Relaxed structures: CoAg2Cu2Al5

In CoAg2Cu2Al5, every Co atom was replaced by Ni, Rh or Ir. Each began in the structure of CoAg2Cu2Al5, and the atoms and the lattice relaxed within its symmetry.

CoAg2Cu2Al5 (Cm), relaxed in PBEsol:
{"group": "Cm", "cell": {"a": 12.309, "b": 4.11, "c": 6.899, "beta": 122.76}, "sites": [["Ag", "2a", 0.0046, 0, 0.9772], ["Ag", "2a", 0.0888, 0, 0.4325], ["Al", "2a", 0.0122, 0.5, 0.5664], ["Al", "2a", 0.1391, 0.5, 0.2659], ["Al", "2a", 0.1806, 0, 0.8647], ["Al", "2a", 0.3352, 0.5, 0.1259], ["Al", "2a", 0.3524, 0, 0.7355], ["Co", "2a", 0.2376, 0.5, 0.7185], ["Cu", "2a", 0.2681, 0, 0.2826], ["Cu", "2a", 0.3815, 0.5, 0.5308]]}

CoAg2Cu2Al5 (Cm), relaxed in r2SCAN+rVV10:
{"group": "Cm", "cell": {"a": 12.311, "b": 4.112, "c": 6.91, "beta": 122.76}, "sites": [["Ag", "2a", 0.0048, 0, 0.9776], ["Ag", "2a", 0.0865, 0, 0.4305], ["Al", "2a", 0.0133, 0.5, 0.5706], ["Al", "2a", 0.1416, 0.5, 0.2721], ["Al", "2a", 0.1814, 0, 0.8632], ["Al", "2a", 0.3326, 0.5, 0.1242], ["Al", "2a", 0.3508, 0, 0.7309], ["Co", "2a", 0.2378, 0.5, 0.7184], ["Cu", "2a", 0.2681, 0, 0.2809], ["Cu", "2a", 0.3833, 0.5, 0.5316]]}

CoAg2Cu2Al5 (Cm), relaxed in HSE06:
{"group": "Cm", "cell": {"a": 12.401, "b": 4.131, "c": 6.935, "beta": 122.46}, "sites": [["Ag", "2a", 0.0051, 0, 0.9759], ["Ag", "2a", 0.0833, 0, 0.4291], ["Al", "2a", 0.018, 0.5, 0.5857], ["Al", "2a", 0.1424, 0.5, 0.278], ["Al", "2a", 0.183, 0, 0.8623], ["Al", "2a", 0.3319, 0.5, 0.1173], ["Al", "2a", 0.3471, 0, 0.7268], ["Co", "2a", 0.2368, 0.5, 0.7162], ["Cu", "2a", 0.2689, 0, 0.2799], ["Cu", "2a", 0.3833, 0.5, 0.5288]]}

CoAg2Cu2Al5 (Cm), relaxed in HSE03:
{"group": "Cm", "cell": {"a": 12.411, "b": 4.134, "c": 6.943, "beta": 122.48}, "sites": [["Ag", "2a", 0.4166, 0.5, 0.571], ["Ag", "2a", 0.4949, 0.5, 0.024], ["Al", "2a", 0.1527, 0.5, 0.2731], ["Al", "2a", 0.1681, 0, 0.8823], ["Al", "2a", 0.3169, 0.5, 0.1376], ["Al", "2a", 0.3575, 0, 0.7223], ["Al", "2a", 0.4823, 0, 0.415], ["Co", "2a", 0.2632, 0, 0.2834], ["Cu", "2a", 0.1167, 0, 0.471], ["Cu", "2a", 0.231, 0.5, 0.7203]]}

NiAg2Cu2Al5 (Cm), relaxed in r2SCAN:
{"group": "Cm", "cell": {"a": 12.396, "b": 4.123, "c": 7.045, "beta": 124.03}, "sites": [["Ag", "2a", 0.0025, 0, 0.9817], ["Ag", "2a", 0.0925, 0, 0.4346], ["Al", "2a", 0.0072, 0.5, 0.5478], ["Al", "2a", 0.1422, 0.5, 0.2684], ["Al", "2a", 0.1769, 0, 0.8627], ["Al", "2a", 0.3335, 0.5, 0.1341], ["Al", "2a", 0.354, 0, 0.7283], ["Cu", "2a", 0.267, 0, 0.2765], ["Cu", "2a", 0.3868, 0.5, 0.5388], ["Ni", "2a", 0.2374, 0.5, 0.7272]]}

NiAg2Cu2Al5 (Cm), relaxed in PBEsol:
{"group": "Cm", "cell": {"a": 12.333, "b": 4.112, "c": 7.003, "beta": 123.8}, "sites": [["Ag", "2a", 0.0024, 0, 0.9812], ["Ag", "2a", 0.0959, 0, 0.4375], ["Al", "2a", 0.0063, 0.5, 0.5442], ["Al", "2a", 0.1381, 0.5, 0.2588], ["Al", "2a", 0.1757, 0, 0.8643], ["Al", "2a", 0.3368, 0.5, 0.1359], ["Al", "2a", 0.3567, 0, 0.7353], ["Cu", "2a", 0.267, 0, 0.279], ["Cu", "2a", 0.3836, 0.5, 0.537], ["Ni", "2a", 0.2375, 0.5, 0.7268]]}

NiAg2Cu2Al5 (Cm), relaxed in r2SCAN+rVV10:
{"group": "Cm", "cell": {"a": 12.348, "b": 4.114, "c": 7.02, "beta": 123.97}, "sites": [["Ag", "2a", 0.0025, 0, 0.9818], ["Ag", "2a", 0.0933, 0, 0.4353], ["Al", "2a", 0.0069, 0.5, 0.5466], ["Al", "2a", 0.1411, 0.5, 0.2659], ["Al", "2a", 0.1764, 0, 0.8629], ["Al", "2a", 0.3341, 0.5, 0.1345], ["Al", "2a", 0.3549, 0, 0.7304], ["Cu", "2a", 0.2669, 0, 0.2772], ["Cu", "2a", 0.3863, 0.5, 0.5387], ["Ni", "2a", 0.2375, 0.5, 0.7268]]}

NiAg2Cu2Al5 (Cm), relaxed in HSE06:
{"group": "Cm", "cell": {"a": 12.428, "b": 4.142, "c": 7.053, "beta": 123.74}, "sites": [["Ag", "2a", 0.4072, 0.5, 0.5646], ["Ag", "2a", 0.4975, 0.5, 0.0196], ["Al", "2a", 0.1459, 0.5, 0.2687], ["Al", "2a", 0.1658, 0, 0.8687], ["Al", "2a", 0.3217, 0.5, 0.1361], ["Al", "2a", 0.3606, 0, 0.7359], ["Al", "2a", 0.4908, 0, 0.4466], ["Cu", "2a", 0.1147, 0, 0.4641], ["Cu", "2a", 0.2327, 0.5, 0.7222], ["Ni", "2a", 0.2631, 0, 0.2736]]}

NiAg2Cu2Al5 (Cm), relaxed in HSE03:
{"group": "Cm", "cell": {"a": 12.44, "b": 4.144, "c": 7.062, "beta": 123.75}, "sites": [["Ag", "2a", 0.0025, 0, 0.9803], ["Ag", "2a", 0.0927, 0, 0.4351], ["Al", "2a", 0.0091, 0.5, 0.5535], ["Al", "2a", 0.1395, 0.5, 0.264], ["Al", "2a", 0.1783, 0, 0.8639], ["Al", "2a", 0.3342, 0.5, 0.1315], ["Al", "2a", 0.3541, 0, 0.7313], ["Cu", "2a", 0.2674, 0, 0.2776], ["Cu", "2a", 0.3853, 0.5, 0.536], ["Ni", "2a", 0.2369, 0.5, 0.7267]]}

RhAg2Cu2Al5 (Cm), relaxed in r2SCAN:
{"group": "Cm", "cell": {"a": 12.535, "b": 4.165, "c": 7.025, "beta": 123.04}, "sites": [["Ag", "2a", 0.0089, 0, 0.9806], ["Ag", "2a", 0.0844, 0, 0.4257], ["Al", "2a", 0.0058, 0.5, 0.553], ["Al", "2a", 0.1419, 0.5, 0.2679], ["Al", "2a", 0.18, 0, 0.8653], ["Al", "2a", 0.3338, 0.5, 0.1367], ["Al", "2a", 0.3564, 0, 0.7333], ["Cu", "2a", 0.2666, 0, 0.2812], ["Cu", "2a", 0.3846, 0.5, 0.534], ["Rh", "2a", 0.2375, 0.5, 0.7223]]}

RhAg2Cu2Al5 (Cm), relaxed in PBEsol:
{"group": "Cm", "cell": {"a": 12.476, "b": 4.153, "c": 6.978, "beta": 122.86}, "sites": [["Ag", "2a", 0.0083, 0, 0.98], ["Ag", "2a", 0.087, 0, 0.4281], ["Al", "2a", 0.0047, 0.5, 0.549], ["Al", "2a", 0.1387, 0.5, 0.2605], ["Al", "2a", 0.1791, 0, 0.8669], ["Al", "2a", 0.3372, 0.5, 0.1379], ["Al", "2a", 0.3588, 0, 0.7401], ["Cu", "2a", 0.2664, 0, 0.2838], ["Cu", "2a", 0.3825, 0.5, 0.5326], ["Rh", "2a", 0.2374, 0.5, 0.7213]]}

RhAg2Cu2Al5 (Cm), relaxed in r2SCAN+rVV10:
{"group": "Cm", "cell": {"a": 12.488, "b": 4.157, "c": 6.996, "beta": 122.96}, "sites": [["Ag", "2a", 0.4148, 0.5, 0.5738], ["Ag", "2a", 0.4913, 0.5, 0.0195], ["Al", "2a", 0.1425, 0.5, 0.2642], ["Al", "2a", 0.1655, 0, 0.8629], ["Al", "2a", 0.3205, 0.5, 0.1344], ["Al", "2a", 0.3591, 0, 0.7349], ["Al", "2a", 0.4946, 0, 0.4487], ["Cu", "2a", 0.1156, 0, 0.466], ["Cu", "2a", 0.2336, 0.5, 0.7176], ["Rh", "2a", 0.2624, 0, 0.2781]]}

RhAg2Cu2Al5 (Cm), relaxed in HSE06:
{"group": "Cm", "cell": {"a": 12.569, "b": 4.185, "c": 7.008, "beta": 122.59}, "sites": [["Ag", "2a", 0.0084, 0, 0.9786], ["Ag", "2a", 0.0834, 0, 0.4262], ["Al", "2a", 0.0094, 0.5, 0.565], ["Al", "2a", 0.1401, 0.5, 0.2667], ["Al", "2a", 0.1815, 0, 0.8654], ["Al", "2a", 0.3346, 0.5, 0.1315], ["Al", "2a", 0.3551, 0, 0.7357], ["Cu", "2a", 0.2669, 0, 0.2822], ["Cu", "2a", 0.3836, 0.5, 0.5299], ["Rh", "2a", 0.2371, 0.5, 0.7188]]}

RhAg2Cu2Al5 (Cm), relaxed in HSE03:
{"group": "Cm", "cell": {"a": 12.579, "b": 4.187, "c": 7.02, "beta": 122.64}, "sites": [["Ag", "2a", 0.0084, 0, 0.9788], ["Ag", "2a", 0.0834, 0, 0.426], ["Al", "2a", 0.0091, 0.5, 0.5643], ["Al", "2a", 0.1403, 0.5, 0.2669], ["Al", "2a", 0.1815, 0, 0.8654], ["Al", "2a", 0.3345, 0.5, 0.1319], ["Al", "2a", 0.3551, 0, 0.7353], ["Cu", "2a", 0.267, 0, 0.2817], ["Cu", "2a", 0.3836, 0.5, 0.5303], ["Rh", "2a", 0.237, 0.5, 0.7193]]}

IrAg2Cu2Al5 (Cm), relaxed in PBEsol:
{"group": "Cm", "cell": {"a": 12.513, "b": 4.157, "c": 7.002, "beta": 122.88}, "sites": [["Ag", "2a", 0.0102, 0, 0.9802], ["Ag", "2a", 0.0844, 0, 0.4243], ["Al", "2a", 0.0043, 0.5, 0.5516], ["Al", "2a", 0.1396, 0.5, 0.2635], ["Al", "2a", 0.1802, 0, 0.8665], ["Al", "2a", 0.3371, 0.5, 0.1387], ["Al", "2a", 0.3585, 0, 0.7395], ["Cu", "2a", 0.267, 0, 0.2816], ["Cu", "2a", 0.3816, 0.5, 0.5327], ["Ir", "2a", 0.2371, 0.5, 0.7214]]}

IrAg2Cu2Al5 (Cm), relaxed in r2SCAN+rVV10:
{"group": "Cm", "cell": {"a": 12.528, "b": 4.16, "c": 7.02, "beta": 123.01}, "sites": [["Ag", "2a", 0.418, 0.5, 0.5778], ["Ag", "2a", 0.4892, 0.5, 0.0192], ["Al", "2a", 0.1432, 0.5, 0.2656], ["Al", "2a", 0.1659, 0, 0.8624], ["Al", "2a", 0.3192, 0.5, 0.135], ["Al", "2a", 0.358, 0, 0.731], ["Al", "2a", 0.4948, 0, 0.4452], ["Cu", "2a", 0.1163, 0, 0.4659], ["Cu", "2a", 0.2329, 0.5, 0.72], ["Ir", "2a", 0.2625, 0, 0.2779]]}

IrAg2Cu2Al5 (Cm), relaxed in HSE06:
{"group": "Cm", "cell": {"a": 12.614, "b": 4.189, "c": 7.028, "beta": 122.56}, "sites": [["Ag", "2a", 0.4201, 0.5, 0.5776], ["Ag", "2a", 0.4898, 0.5, 0.021], ["Al", "2a", 0.146, 0.5, 0.2668], ["Al", "2a", 0.1658, 0, 0.8684], ["Al", "2a", 0.317, 0.5, 0.1353], ["Al", "2a", 0.3587, 0, 0.7288], ["Al", "2a", 0.4901, 0, 0.429], ["Cu", "2a", 0.1173, 0, 0.4703], ["Cu", "2a", 0.2322, 0.5, 0.7208], ["Ir", "2a", 0.2631, 0, 0.282]]}

IrAg2Cu2Al5 (Cm), relaxed in HSE03:
{"group": "Cm", "cell": {"a": 12.621, "b": 4.191, "c": 7.04, "beta": 122.6}, "sites": [["Ag", "2a", 0.0104, 0, 0.9792], ["Ag", "2a", 0.0799, 0, 0.4223], ["Al", "2a", 0.0095, 0.5, 0.5699], ["Al", "2a", 0.1415, 0.5, 0.2714], ["Al", "2a", 0.183, 0, 0.8648], ["Al", "2a", 0.3342, 0.5, 0.1319], ["Al", "2a", 0.354, 0, 0.733], ["Cu", "2a", 0.2679, 0, 0.2788], ["Cu", "2a", 0.3828, 0.5, 0.5302], ["Ir", "2a", 0.2369, 0.5, 0.7185]]}
